Nb4BCO2 (P-3m1)

Nb4BCO2 was built from Nb4BCS2 (P-3m1; itself made from Nb2SC by substitution) by replacing S by O.

We optimised the atoms and lattice with plane-wave PBEsol in GPAW, keeping the symmetry. For comparison we relaxed it with the machine-learned potential SevenNet-0.

Computing times, on virtual CPUs of a shared server
Method | k-points | One run
PBEsol (GPAW) | 13×13×3 | 1.8 min on 6 CPUs
SevenNet-0 | n/a | under 1 s on 1 CPU
One run is the wall time to compute the 8-atom cell from scratch, at fixed geometry with those k-points, plus any analysis of its bands, orbitals and charges, which differs between methods.

The density of states is a broadened average over interpolated bands, and can be 20% or more from the value at the Fermi level itself. The formation energy's elemental references include diamond-cubic C.

{"space_group": "P-3m1 (No. 164)", "abc_angstrom": [3.137, 3.137, 10.715], "angles": [90, 90, 120], "sites": [["B", "1b", 0, 0, 0.5], ["C", "1a", 0, 0, 0], ["O", "2d", 0.6667, 0.3333, 0.2442], ["Nb", "2d", 0.3333, 0.6667, 0.1053], ["Nb", "2d", 0.3333, 0.6667, 0.3874]]}

Method | Formation energy (eV/atom) | Volume per atom (Å³) | Density of states at E_F (states/eV per atom)
PBEsol | −1.249 | 11.42 | 0.34
SevenNet-0 | −1.063 | 11.83 | n/a

It has no band gap in PBEsol, and the states at the Fermi level are mainly Nb d.

At 0 K, SevenNet-0 finds almost no stiffness against one strain.